Pb3Hg2Se5 (C2/m)

This crystal was built from Pb3Hg2Te5 (C2/m; itself made from PbTe by substitution) by replacing Te by Se.

VASP relaxed the cell in r2SCAN, with PBE PAW potentials (Se, Hg, Pb_d), a 450 eV cutoff, Gaussian smearing of 0.1 eV. That geometry also served for WC (GPAW). A copy was also relaxed with PBEsol (VASP) and the machine-learned potential MACE-MPA-0.

Computing times, on virtual CPUs of a shared server
Method | k-points | One run
r2SCAN (VASP) | 8×8×8 | not given
r2SCAN (GPAW) | 8×8×8 | 39 min on 8 CPUs
PBEsol (VASP) | 8×8×8 | not given
WC (GPAW) | 8×8×8 | 10 min on 8 CPUs
revTPSS (VASP) | 8×8×8 | not given
MACE-MPA-0 | n/a | under 1 s on 1 CPU
One run is the wall time to compute the 10-atom cell from scratch, at fixed geometry with those k-points, plus any analysis of its bands, orbitals and charges, which differs between methods.

A machine-learned potential finds that this structure, once disturbed, distorts and gains at least 15 meV per atom. Spin-orbit coupling is left out of the properties listed below, though the crystal holds Hg and Pb.

The crystal is monoclinic, C2/m (No. 12), with a = 13.954 Å, b = 4.231 Å, c = 10.412 Å, β = 118.0°. Its sites are Se 4i (0.2910, 0, 0.2087), 2b (0, 1/2, 0), 4i (0.1078, 0, 0.3976); Hg 4i (0.6982, 0, 0.3013); Pb 4i (0.0991, 0, 0.8969), 2d (0, 1/2, 1/2). Hg has 6 Se at 2.87 to 3.06 Å; Pb has 6 Se at 2.99 to 3.10 Å.

At 0 K, MACE-MPA-0 finds it unstable against strain.

Property | r2SCAN | PBEsol | MACE-MPA-0 | WC
Band gap (eV) | 0.20 | 0.00 | n/a | 0.03
Formation energy (eV/atom) | −0.427 | −0.340 | −0.350 | n/a
Volume per atom (Å³) | 27.14 | 26.12 | 28.04 | n/a